Cu2OSe (P3m1)

Cu2OSe was derived from Cu2SSe (P3m1; itself made from CuS by substitution) by replacing S by O.

Method
Structure relaxed by LDA in the program VASP. Relaxed separately: the machine-learned potential MACE-MPA-0.

Computing times, on virtual CPUs of a shared server
Method | k-points | One run
LDA (VASP) | 11×11×2 | 3.8 min on 2 CPUs
r2SCAN (VASP) | 11×11×2 | 12 min on 6 CPUs
MACE-MPA-0 | n/a | under 1 s on 1 CPU
One run is the wall time to compute the 12-atom cell from scratch, at fixed geometry with those k-points, plus any analysis of its bands, orbitals and charges, which differs between methods.

A machine-learned potential finds that this structure, once disturbed, distorts and gains at least 92 meV per atom. The density of states is a broadened average over interpolated bands, and can be 20% or more from the value at the Fermi level itself.

Structure
data_Cu2OSe
_symmetry_space_group_name_H-M 'P3m1'
_symmetry_Int_Tables_number 156
_cell_length_a 3.516
_cell_length_b 3.516
_cell_length_c 15.871
_cell_angle_alpha 90
_cell_angle_beta 90
_cell_angle_gamma 120
loop_
_atom_site_label
_atom_site_fract_x
_atom_site_fract_y
_atom_site_fract_z
O1 0 0 0.4318
O2 0.6667 0.3333 0.7341
O3 0.3333 0.6667 0.2696
Cu1 0.3333 0.6667 0.3925
Cu2 0.6667 0.3333 0.8548
Cu3 0.6667 0.3333 0.6131
Cu4 0.3333 0.6667 0.1497
Cu5 0.6667 0.3333 0.2678
Cu6 0.3333 0.6667 0.7358
Se1 0 0 0.9267
Se2 0 0 0.5474
Se3 0 0 0.0765

Stability
At 0 K, MACE-MPA-0 finds a vibration that is very soft or unstable.

Properties
Property | LDA | MACE-MPA-0
Formation energy (eV/atom) | −0.265 | −0.249
Volume per atom (Å³) | 14.16 | 15.24
Density of states within 0.4 eV of E_F (states/eV per atom) | 0.43 | n/a

It has no band gap in LDA.